Relaxed structures: MoC

In MoC, one Mo atom in 18 was replaced by Li, Ni or Zr. All runs used one cell of 36 atoms, in which the atoms and the lattice relaxed.

Li substituting for Mo in MoC (P-6m2), 1 in 18, relaxed in r2SCAN:
{"group": "R3m", "cell": {"a": 8.753, "c": 16.806}, "sites": [["C", "9b", 0.0984, 0.5492, 0.7478], ["C", "9b", 0.0995, 0.5497, 0.9194], ["C", "9b", 0.1102, 0.5551, 0.0828], ["C", "9b", 0.1102, 0.5551, 0.2486], ["C", "9b", 0.1105, 0.221, 0.7507], ["C", "9b", 0.1108, 0.2215, 0.9171], ["Li", "3a", 0, 0, 0.1673], ["Mo", "3a", 0, 0, 0.0064], ["Mo", "3a", 0, 0, 0.3283], ["Mo", "3a", 0, 0, 0.4987], ["Mo", "3a", 0, 0, 0.6663], ["Mo", "3a", 0, 0, 0.8348], ["Mo", "18c", 0.0012, 0.3335, 0.3332], ["Mo", "18c", 0.0021, 0.3338, 0.1666]]}

Li substituting for Mo in MoC (P-6m2), 1 in 18, relaxed in PBEsol:
{"group": "R3m", "cell": {"a": 8.691, "c": 16.742}, "sites": [["C", "9b", 0.0983, 0.5492, 0.4146], ["C", "9b", 0.0994, 0.5497, 0.5859], ["C", "9b", 0.1104, 0.2208, 0.4173], ["C", "9b", 0.1104, 0.5552, 0.9154], ["C", "9b", 0.1106, 0.5553, 0.7494], ["C", "9b", 0.1106, 0.2212, 0.5839], ["Li", "3a", 0, 0, 0.8339], ["Mo", "3a", 0, 0, 0.1655], ["Mo", "3a", 0, 0, 0.3329], ["Mo", "3a", 0, 0, 0.5013], ["Mo", "3a", 0, 0, 0.6727], ["Mo", "3a", 0, 0, 0.9953], ["Mo", "18c", 0.0012, 0.3336, 0.9999], ["Mo", "18c", 0.0017, 0.3334, 0.8332]]}

Li substituting for Mo in MoC (P-6m2), 1 in 18, relaxed in r2SCAN+rVV10:
{"group": "R3m", "cell": {"a": 8.736, "c": 16.79}, "sites": [["C", "9b", 0.0987, 0.5494, 0.4146], ["C", "9b", 0.0997, 0.5498, 0.586], ["C", "9b", 0.1102, 0.5551, 0.7495], ["C", "9b", 0.1102, 0.5551, 0.9153], ["C", "9b", 0.1105, 0.221, 0.4174], ["C", "9b", 0.1107, 0.2214, 0.5838], ["Li", "3a", 0, 0, 0.834], ["Mo", "3a", 0, 0, 0.1654], ["Mo", "3a", 0, 0, 0.3329], ["Mo", "3a", 0, 0, 0.5014], ["Mo", "3a", 0, 0, 0.673], ["Mo", "3a", 0, 0, 0.995], ["Mo", "18c", 0.0012, 0.3335, 0.9999], ["Mo", "18c", 0.002, 0.3336, 0.8332]]}

Li substituting for Mo in MoC (P-6m2), 1 in 18, relaxed in HSE06:
{"group": "R3m", "cell": {"a": 8.687, "c": 16.705}, "sites": [["C", "9b", 0.0977, 0.5488, 0.7477], ["C", "9b", 0.0988, 0.5494, 0.9195], ["C", "9b", 0.1097, 0.5549, 0.0829], ["C", "9b", 0.1098, 0.5549, 0.2484], ["C", "9b", 0.1103, 0.2206, 0.7507], ["C", "9b", 0.1105, 0.2211, 0.9172], ["Li", "3a", 0, 0, 0.1675], ["Mo", "3a", 0, 0, 0.0067], ["Mo", "3a", 0, 0, 0.3283], ["Mo", "3a", 0, 0, 0.4987], ["Mo", "3a", 0, 0, 0.6662], ["Mo", "3a", 0, 0, 0.8348], ["Mo", "18c", 0.0013, 0.3337, 0.3332], ["Mo", "18c", 0.0021, 0.3336, 0.1666]]}

Li substituting for Mo in MoC (P-6m2), 1 in 18, relaxed in HISS:
{"group": "R3m", "cell": {"a": 8.655, "c": 16.634}, "sites": [["C", "9b", 0.0974, 0.5487, 0.7477], ["C", "9b", 0.0986, 0.5493, 0.9196], ["C", "9b", 0.1095, 0.5547, 0.0829], ["C", "9b", 0.1097, 0.5548, 0.2482], ["C", "9b", 0.1103, 0.2206, 0.7507], ["C", "9b", 0.1105, 0.2211, 0.9172], ["Li", "3a", 0, 0, 0.1675], ["Mo", "3a", 0, 0, 0.0069], ["Mo", "3a", 0, 0, 0.3281], ["Mo", "3a", 0, 0, 0.4986], ["Mo", "3a", 0, 0, 0.6662], ["Mo", "3a", 0, 0, 0.8348], ["Mo", "18c", 0.0013, 0.3337, 0.3332], ["Mo", "18c", 0.0024, 0.334, 0.1666]]}

Ni substituting for Mo in MoC (P-6m2), 1 in 18, relaxed in r2SCAN:
{"group": "R3m", "cell": {"a": 8.725, "c": 16.828}, "sites": [["C", "9b", 0.1036, 0.5518, 0.7491], ["C", "9b", 0.1054, 0.5527, 0.9174], ["C", "9b", 0.1096, 0.5548, 0.2489], ["C", "9b", 0.1104, 0.2208, 0.9172], ["C", "9b", 0.1105, 0.5553, 0.0829], ["C", "9b", 0.1106, 0.2212, 0.7503], ["Mo", "3a", 0, 0, 0.0039], ["Mo", "3a", 0, 0, 0.3309], ["Mo", "3a", 0, 0, 0.4995], ["Mo", "3a", 0, 0, 0.6662], ["Mo", "3a", 0, 0, 0.834], ["Mo", "18c", 0.0001, 0.333, 0.3333], ["Mo", "18c", 0.0009, 0.3355, 0.8333], ["Ni", "3a", 0, 0, 0.1684]]}

Ni substituting for Mo in MoC (P-6m2), 1 in 18, relaxed in PBEsol:
{"group": "R3m", "cell": {"a": 8.664, "c": 16.761}, "sites": [["C", "9b", 0.1042, 0.5521, 0.7493], ["C", "9b", 0.1056, 0.5528, 0.9174], ["C", "9b", 0.1097, 0.5548, 0.249], ["C", "9b", 0.1103, 0.2207, 0.9172], ["C", "9b", 0.1106, 0.2211, 0.7503], ["C", "9b", 0.1107, 0.5553, 0.083], ["Mo", "3a", 0, 0, 0.0036], ["Mo", "3a", 0, 0, 0.331], ["Mo", "3a", 0, 0, 0.4995], ["Mo", "3a", 0, 0, 0.6662], ["Mo", "3a", 0, 0, 0.8339], ["Mo", "18c", 0, 0.3331, 0.3333], ["Mo", "18c", 0.001, 0.3322, "1/6"], ["Ni", "3a", 0, 0, 0.1679]]}

Ni substituting for Mo in MoC (P-6m2), 1 in 18, relaxed in r2SCAN+rVV10:
{"group": "R3m", "cell": {"a": 8.708, "c": 16.812}, "sites": [["C", "9b", 0.1037, 0.5519, 0.7491], ["C", "9b", 0.1057, 0.5529, 0.9173], ["C", "9b", 0.1095, 0.5548, 0.2489], ["C", "9b", 0.1104, 0.2208, 0.9172], ["C", "9b", 0.1105, 0.5553, 0.0829], ["C", "9b", 0.1106, 0.2212, 0.7503], ["Mo", "3a", 0, 0, 0.004], ["Mo", "3a", 0, 0, 0.331], ["Mo", "3a", 0, 0, 0.4995], ["Mo", "3a", 0, 0, 0.6662], ["Mo", "3a", 0, 0, 0.834], ["Mo", "18c", 0.0001, 0.333, 0.3333], ["Mo", "18c", 0.001, 0.3355, "5/6"], ["Ni", "3a", 0, 0, 0.1686]]}

Ni substituting for Mo in MoC (P-6m2), 1 in 18, relaxed in HSE06:
{"group": "R3m", "cell": {"a": 8.659, "c": 16.738}, "sites": [["C", "9b", 0.1002, 0.5501, 0.748], ["C", "9b", 0.106, 0.553, 0.9169], ["C", "9b", 0.1092, 0.5546, 0.2485], ["C", "9b", 0.1103, 0.2205, 0.9172], ["C", "9b", 0.1105, 0.221, 0.7502], ["C", "9b", 0.1105, 0.5553, 0.0829], ["Mo", "3a", 0, 0, 0.005], ["Mo", "3a", 0, 0, 0.332], ["Mo", "3a", 0, 0, 0.4996], ["Mo", "3a", 0, 0, 0.6662], ["Mo", "3a", 0, 0, 0.8341], ["Mo", "18c", 0.0001, 0.3327, 0.3332], ["Mo", "18c", 0.0011, 0.3359, 0.8333], ["Ni", "3a", 0, 0, 0.1732]]}

Ni substituting for Mo in MoC (P-6m2), 1 in 18, relaxed in HISS:
{"group": "R3m", "cell": {"a": 8.625, "c": 16.679}, "sites": [["C", "9b", 0.0986, 0.5493, 0.414], ["C", "9b", 0.1064, 0.5532, 0.5829], ["C", "9b", 0.109, 0.5545, 0.915], ["C", "9b", 0.1103, 0.2205, 0.5838], ["C", "9b", 0.1105, 0.221, 0.4168], ["C", "9b", 0.1108, 0.5554, 0.7496], ["Mo", "3a", 0, 0, 0.1664], ["Mo", "3a", 0, 0, 0.3329], ["Mo", "3a", 0, 0, 0.5009], ["Mo", "3a", 0, 0, 0.6723], ["Mo", "3a", 0, 0, 0.9992], ["Mo", "18c", 0.0008, 0.3342, 0.6665], ["Mo", "18c", 0.0009, 0.3359, 0.5], ["Ni", "3a", 0, 0, 0.843]]}

Zr substituting for Mo in MoC (P-6m2), 1 in 18, relaxed in r2SCAN:
{"group": "R3m", "cell": {"a": 8.785, "c": 16.957}, "sites": [["C", "9b", 0.1036, 0.5518, 0.4129], ["C", "9b", 0.1042, 0.5521, 0.5873], ["C", "9b", 0.1104, 0.5552, 0.7503], ["C", "9b", 0.1106, 0.5553, 0.2496], ["C", "9b", 0.1106, 0.2213, 0.4169], ["C", "9b", 0.1108, 0.2216, 0.2497], ["Mo", "3a", 0, 0, 0.0009], ["Mo", "3a", 0, 0, 0.1668], ["Mo", "3a", 0, 0, 0.3334], ["Mo", "3a", 0, 0, 0.4999], ["Mo", "3a", 0, 0, 0.6657], ["Mo", "18c", 0.0002, 0.3361, 0.8333], ["Mo", "18c", 0.0013, 0.3337, 0], ["Zr", "3a", 0, 0, 0.8332]]}

Zr substituting for Mo in MoC (P-6m2), 1 in 18, relaxed in PBEsol:
{"group": "R3m", "cell": {"a": 8.722, "c": 16.885}, "sites": [["C", "9b", 0.1035, 0.5517, 0.4131], ["C", "9b", 0.104, 0.552, 0.587], ["C", "9b", 0.1106, 0.5553, 0.2496], ["C", "9b", 0.1106, 0.5553, 0.7502], ["C", "9b", 0.1107, 0.2214, 0.417], ["C", "9b", 0.1108, 0.2215, 0.2498], ["Mo", "3a", 0, 0, 0.0008], ["Mo", "3a", 0, 0, 0.1668], ["Mo", "3a", 0, 0, 0.3334], ["Mo", "3a", 0, 0, 0.4999], ["Mo", "3a", 0, 0, 0.6658], ["Mo", "18c", 0.0003, 0.336, 0.8333], ["Mo", "18c", 0.0012, 0.3338, 0], ["Zr", "3a", 0, 0, 0.8332]]}

Zr substituting for Mo in MoC (P-6m2), 1 in 18, relaxed in r2SCAN+rVV10:
{"group": "R3m", "cell": {"a": 8.768, "c": 16.941}, "sites": [["C", "9b", 0.1036, 0.5518, 0.7462], ["C", "9b", 0.1042, 0.5521, 0.9205], ["C", "9b", 0.1104, 0.5552, 0.0836], ["C", "9b", 0.1105, 0.5553, 0.5829], ["C", "9b", 0.1107, 0.2213, 0.7503], ["C", "9b", 0.1108, 0.2216, 0.5831], ["Mo", "3a", 0, 0, 0.3342], ["Mo", "3a", 0, 0, 0.5002], ["Mo", "3a", 0, 0, 0.6667], ["Mo", "3a", 0, 0, 0.8332], ["Mo", "3a", 0, 0, 0.9991], ["Mo", "18c", 0.0002, 0.336, 0.1667], ["Mo", "18c", 0.0013, 0.3337, 0.3334], ["Zr", "3a", 0, 0, 0.1665]]}

Zr substituting for Mo in MoC (P-6m2), 1 in 18, relaxed in HSE06:
{"group": "R3m", "cell": {"a": 8.718, "c": 16.859}, "sites": [["C", "9b", 0.1035, 0.5518, 0.4127], ["C", "9b", 0.104, 0.552, 0.5874], ["C", "9b", 0.1101, 0.555, 0.7503], ["C", "9b", 0.1106, 0.2211, 0.417], ["C", "9b", 0.1106, 0.5553, 0.2496], ["C", "9b", 0.1109, 0.2218, 0.2497], ["Mo", "3a", 0, 0, 0.001], ["Mo", "3a", 0, 0, 0.1668], ["Mo", "3a", 0, 0, 0.3333], ["Mo", "3a", 0, 0, 0.4999], ["Mo", "3a", 0, 0, 0.6658], ["Mo", "18c", 0.0002, 0.3359, 0.8333], ["Mo", "18c", 0.0013, 0.3337, 0], ["Zr", "3a", 0, 0, 0.8332]]}

Zr substituting for Mo in MoC (P-6m2), 1 in 18, relaxed in HISS:
{"group": "R3m", "cell": {"a": 8.686, "c": 16.793}, "sites": [["C", "9b", 0.1035, 0.5518, 0.7459], ["C", "9b", 0.104, 0.552, 0.921], ["C", "9b", 0.11, 0.555, 0.0837], ["C", "9b", 0.1106, 0.2211, 0.7503], ["C", "9b", 0.1106, 0.5553, 0.5828], ["C", "9b", 0.1109, 0.2218, 0.583], ["Mo", "3a", 0, 0, 0.3344], ["Mo", "3a", 0, 0, 0.5001], ["Mo", "3a", 0, 0, 0.6667], ["Mo", "3a", 0, 0, 0.8332], ["Mo", "3a", 0, 0, 0.9991], ["Mo", "18c", 0.0001, 0.3359, 0.1667], ["Mo", "18c", 0.0012, 0.3336, 0.3333], ["Zr", "3a", 0, 0, 0.1666]]}
